Relaxed structures: Mg2SnO4

In Mg2SnO4, a fraction x of the Mg atoms was replaced by Zn. Every composition used one cell of 14 atoms with 4 of these sites, and the atoms and the lattice relaxed.

MgZn3Sn2O8 (Pm), relaxed in PBE:
{"group": "Pm", "cell": {"a": 5.264, "b": 3.276, "c": 9.738, "beta": 90.91}, "sites": [["Mg", "1b", 0.9992, 0.5, 0.6881], ["O", "1a", 0.2156, 0, 0.3694], ["O", "1a", 0.2672, 0, 0.8583], ["O", "1a", 0.6691, 0, 0.1176], ["O", "1a", 0.8329, 0, 0.622], ["O", "1b", 0.1389, 0.5, 0.1184], ["O", "1b", 0.3651, 0.5, 0.6181], ["O", "1b", 0.6628, 0.5, 0.3798], ["O", "1b", 0.8336, 0.5, 0.8817], ["Sn", "1a", 0.5194, 0, 0.5032], ["Sn", "1a", 0.9843, 0, 0.0022], ["Zn", "1b", 0.0271, 0.5, 0.3321], ["Zn", "1b", 0.475, 0.5, 0.8275], ["Zn", "1b", 0.5098, 0.5, 0.1814]]}

Zn2SnO4 (Pbam), relaxed in PBE:
{"group": "Pbam", "cell": {"a": 5.246, "b": 9.728, "c": 3.302}, "sites": [["O", "4g", 0.191, 0.3749, 0], ["O", "4h", 0.1475, 0.1197, 0.5], ["Sn", "2a", 0, 0, 0], ["Zn", "4h", 0.0161, 0.3255, 0.5]]}
